Relaxed structures: TaNb3N4

Hydrostatic pressure was applied to TaNb3N4. The atoms and the lattice relaxed at each pressure.

TaNb3N4 (R-3m), unstable to distortion according to a learned potential, relaxed in PBEsol:
{"group": "R-3m", "cell": {"a": 3.09, "c": 30.476}, "sites": [["N", "6c", 0, 0, 0.1263], ["N", "6c", 0, 0, 0.375], ["Nb", "3a", 0, 0, 0], ["Nb", "6c", 0, 0, 0.25], ["Ta", "3b", 0, 0, 0.5]]}

TaNb3N4 (R-3m), unstable to distortion according to a learned potential, relaxed in r2SCAN:
{"group": "R-3m", "cell": {"a": 3.11, "c": 30.695}, "sites": [["N", "6c", 0, 0, 0.1268], ["N", "6c", 0, 0, 0.375], ["Nb", "3a", 0, 0, 0], ["Nb", "6c", 0, 0, 0.2499], ["Ta", "3b", 0, 0, 0.5]]}

TaNb3N4 (R-3m), at 1.5 GPa, relaxed in PBEsol:
{"group": "R-3m", "cell": {"a": 3.086, "c": 30.428}, "sites": [["N", "6c", 0, 0, 0.1262], ["N", "6c", 0, 0, 0.375], ["Nb", "3a", 0, 0, 0], ["Nb", "6c", 0, 0, 0.25], ["Ta", "3b", 0, 0, 0.5]]}

TaNb3N4 (R-3m), at 3 GPa, relaxed in PBEsol:
{"group": "R-3m", "cell": {"a": 3.081, "c": 30.389}, "sites": [["N", "6c", 0, 0, 0.1262], ["N", "6c", 0, 0, 0.375], ["Nb", "3a", 0, 0, 0], ["Nb", "6c", 0, 0, 0.25], ["Ta", "3b", 0, 0, 0.5]]}

TaNb3N4 (R-3m), at 3 GPa, relaxed in r2SCAN:
{"group": "R-3m", "cell": {"a": 3.101, "c": 30.602}, "sites": [["N", "6c", 0, 0, 0.1267], ["N", "6c", 0, 0, 0.375], ["Nb", "3a", 0, 0, 0], ["Nb", "6c", 0, 0, 0.2499], ["Ta", "3b", 0, 0, 0.5]]}

TaNb3N4 (R-3m), at 4.5 GPa, relaxed in PBEsol:
{"group": "R-3m", "cell": {"a": 3.077, "c": 30.347}, "sites": [["N", "6c", 0, 0, 0.1262], ["N", "6c", 0, 0, 0.375], ["Nb", "3a", 0, 0, 0], ["Nb", "6c", 0, 0, 0.25], ["Ta", "3b", 0, 0, 0.5]]}

TaNb3N4 (R-3m), at 4.5 GPa, relaxed in r2SCAN:
{"group": "R-3m", "cell": {"a": 3.096, "c": 30.558}, "sites": [["N", "6c", 0, 0, 0.1267], ["N", "6c", 0, 0, 0.3749], ["Nb", "3a", 0, 0, 0], ["Nb", "6c", 0, 0, 0.2499], ["Ta", "3b", 0, 0, 0.5]]}
